Relaxed structures: Rb2HgF4

Hydrostatic pressure was applied to Rb2HgF4. The atoms and the lattice relaxed at each pressure.

Rb2HgF4 (I4/mmm), unstable to distortion according to a learned potential, relaxed in r2SCAN (VASP):
{"group": "I4/mmm", "cell": {"a": 4.589, "c": 13.764}, "sites": [["F", "4c", 0, 0.5, 0], ["F", "4e", 0, 0, 0.1638], ["Hg", "2a", 0, 0, 0], ["Rb", "4e", 0, 0, 0.3594]]}

Rb2HgF4 (I4/mmm), unstable to distortion according to a learned potential, relaxed in PBE (ABINIT):
{"group": "I4/mmm", "cell": {"a": 4.695, "c": 13.952}, "sites": [["F", "4c", 0, 0.5, 0], ["F", "4e", 0, 0, 0.1623], ["Hg", "2a", 0, 0, 0], ["Rb", "4e", 0, 0, 0.3592]]}

Rb2HgF4 (I4/mmm), unstable to distortion according to a learned potential, relaxed in LAK (VASP):
{"group": "I4/mmm", "cell": {"a": 4.59, "c": 13.825}, "sites": [["F", "4c", 0, 0.5, 0], ["F", "4e", 0, 0, 0.1655], ["Hg", "2a", 0, 0, 0], ["Rb", "4e", 0, 0, 0.3586]]}

Rb2HgF4 (I4/mmm), unstable to distortion according to a learned potential, relaxed in AM05 (SIESTA):
{"group": "I4/mmm", "cell": {"a": 4.566, "c": 13.61}, "sites": [["F", "4c", 0, 0.5, 0], ["F", "4e", 0, 0, 0.1651], ["Hg", "2a", 0, 0, 0], ["Rb", "4e", 0, 0, 0.3604]]}

Rb2HgF4 (I4/mmm), at 0.5 GPa, relaxed in r2SCAN (VASP):
{"group": "I4/mmm", "cell": {"a": 4.567, "c": 13.727}, "sites": [["F", "4c", 0, 0.5, 0], ["F", "4e", 0, 0, 0.1644], ["Hg", "2a", 0, 0, 0], ["Rb", "4e", 0, 0, 0.3592]]}

Rb2HgF4 (I4/mmm), at 0.5 GPa, relaxed in PBEsol (GPAW):
{"group": "I4/mmm", "cell": {"a": 4.573, "c": 13.596}, "sites": [["F", "4c", 0, 0.5, 0], ["F", "4e", 0, 0, 0.1647], ["Hg", "2a", 0, 0, 0], ["Rb", "4e", 0, 0, 0.3598]]}

Rb2HgF4 (I4/mmm), at 0.5 GPa, relaxed in AM05 (SIESTA):
{"group": "I4/mmm", "cell": {"a": 4.547, "c": 13.57}, "sites": [["F", "4c", 0, 0.5, 0], ["F", "4e", 0, 0, 0.1656], ["Hg", "2a", 0, 0, 0], ["Rb", "4e", 0, 0, 0.3604]]}

Rb2HgF4 (I4/mmm), at 1 GPa, relaxed in r2SCAN (VASP):
{"group": "I4/mmm", "cell": {"a": 4.547, "c": 13.69}, "sites": [["F", "4c", 0, 0.5, 0], ["F", "4e", 0, 0, 0.1648], ["Hg", "2a", 0, 0, 0], ["Rb", "4e", 0, 0, 0.359]]}

Rb2HgF4 (I4/mmm), at 1 GPa, relaxed in PBEsol (GPAW):
{"group": "I4/mmm", "cell": {"a": 4.551, "c": 13.558}, "sites": [["F", "4c", 0, 0.5, 0], ["F", "4e", 0, 0, 0.1653], ["Hg", "2a", 0, 0, 0], ["Rb", "4e", 0, 0, 0.3596]]}

Rb2HgF4 (I4/mmm), at 1 GPa, relaxed in AM05 (SIESTA):
{"group": "I4/mmm", "cell": {"a": 4.528, "c": 13.533}, "sites": [["F", "4c", 0, 0.5, 0], ["F", "4e", 0, 0, 0.166], ["Hg", "2a", 0, 0, 0], ["Rb", "4e", 0, 0, 0.3603]]}

Rb2HgF4 (I4/mmm), at 1.5 GPa, relaxed in r2SCAN (VASP) (doubtful):
{"group": "I4/mmm", "cell": {"a": 4.528, "c": 13.657}, "sites": [["F", "4c", 0, 0.5, 0], ["F", "4e", 0, 0, 0.1653], ["Hg", "2a", 0, 0, 0], ["Rb", "4e", 0, 0, 0.3589]]}

Rb2HgF4 (I4/mmm), at 1.5 GPa, relaxed in PBEsol (GPAW):
{"group": "I4/mmm", "cell": {"a": 4.532, "c": 13.522}, "sites": [["F", "4c", 0, 0.5, 0], ["F", "4e", 0, 0, 0.1658], ["Hg", "2a", 0, 0, 0], ["Rb", "4e", 0, 0, 0.3595]]}

Rb2HgF4 (I4/mmm), at 1.5 GPa, relaxed in AM05 (SIESTA):
{"group": "I4/mmm", "cell": {"a": 4.512, "c": 13.498}, "sites": [["F", "4c", 0, 0.5, 0], ["F", "4e", 0, 0, 0.1664], ["Hg", "2a", 0, 0, 0], ["Rb", "4e", 0, 0, 0.3602]]}

Rb2HgF4 (I4/mmm), at 2 GPa, relaxed in PBEsol (GPAW):
{"group": "I4/mmm", "cell": {"a": 4.513, "c": 13.491}, "sites": [["F", "4c", 0, 0.5, 0], ["F", "4e", 0, 0, 0.1662], ["Hg", "2a", 0, 0, 0], ["Rb", "4e", 0, 0, 0.3594]]}

Rb2HgF4 (I4/mmm), at 2 GPa, relaxed in PBE (ABINIT):
{"group": "I4/mmm", "cell": {"a": 4.592, "c": 13.796}, "sites": [["F", "4c", 0, 0.5, 0], ["F", "4e", 0, 0, 0.1647], ["Hg", "2a", 0, 0, 0], ["Rb", "4e", 0, 0, 0.3582]]}

Rb2HgF4 (I4/mmm), at 2 GPa, relaxed in LAK (VASP):
{"group": "I4/mmm", "cell": {"a": 4.518, "c": 13.693}, "sites": [["F", "4c", 0, 0.5, 0], ["F", "4e", 0, 0, 0.1671], ["Hg", "2a", 0, 0, 0], ["Rb", "4e", 0, 0, 0.3584]]}

Rb2HgF4 (I4/mmm), at 2 GPa, relaxed in AM05 (SIESTA):
{"group": "I4/mmm", "cell": {"a": 4.497, "c": 13.464}, "sites": [["F", "4c", 0, 0.5, 0], ["F", "4e", 0, 0, 0.1668], ["Hg", "2a", 0, 0, 0], ["Rb", "4e", 0, 0, 0.3601]]}
